Crystal record: Nb3VO8F4 (Pmm2)

Nb3VO8F4 was derived from TaO2F (Imma) by replacing 75% of the Ta by Nb in an ordered pattern, then replacing Ta by V.

How was it computed?
We optimised the atoms and lattice with plane-wave HSE06 in VASP, keeping the symmetry. For comparison we relaxed it with r2SCAN (VASP) and the machine-learned potential PET-MAD-S 1.6.

Computing times, on virtual CPUs of a shared Intel Xeon server
Method | k-points | One run
HSE06 (VASP) | 3×3×2 | 8.3 min on 16 CPUs
r2SCAN (VASP) | 5×5×4 | 4.8 min on 6 CPUs
G0W0@r2SCAN (VASP) | 3×3×2 | 28 min on 16 CPUs
evGW0@r2SCAN (VASP) | 2×2×2 | 22 min on 16 CPUs
PET-MAD-S 1.6 | n/a | under 1 s on 1 CPU
One run is the wall time to compute the 16-atom cell from scratch, at fixed geometry with those k-points, plus any analysis of its bands, orbitals and charges, which differs between methods. Semilocal runs correct the energies, forces and stresses of HSE06 (VASP) for a coarse k-mesh, and a single run's time leaves them out.

A machine-learned potential finds that this structure, once disturbed, distorts and gains at least 16 meV per atom. The HSE06 k-mesh is coarse, which can put its gap about 0.05 eV off.

Where are the atoms?
The crystal is orthorhombic (Pmm2). Its primitive cell in POSCAR format:
Nb3VO8F4
1.0
5.6373 0 0
0 0 -5.6083
0 7.3526 0
O F Nb V
8 4 3 1
Direct
0 0.9941 0.488
0.5 0.4526 0.9983
0 0.9941 0.012
0.5 0.4526 0.5017
0.2528 0.7484 0.75
0.769 0.2643 0.25
0.231 0.2643 0.25
0.7472 0.7484 0.75
0.7311 0.752 0.25
0.2399 0.2466 0.75
0.2689 0.752 0.25
0.7601 0.2466 0.75
0 0.9733 0.75
0.5 0.4999 0.25
0.5 0.5308 0.75
0 0.0801 0.25

What does the calculation predict?
Method | Band gap (eV) | Formation energy (eV/atom) | Volume per atom (Å³) | Harmonic-mean electron mass (m_e)
HSE06 | 3.19 | −2.864 | 14.53 | n/a
r2SCAN | 1.96 | −2.980 | 14.64 | 1.085
PET-MAD-S 1.6 | n/a | n/a | 14.71 | n/a

In HSE06 the valence edge is mainly O p; the conduction edge is mainly Nb d and V d. The self-consistent evGW0@r2SCAN in the program VASP gives a band gap of 3.68 eV.

What is known of its stability?
At 0 K, PET-MAD-S 1.6 finds it unstable, with imaginary vibration at the zone centre (down to 223i cm⁻¹).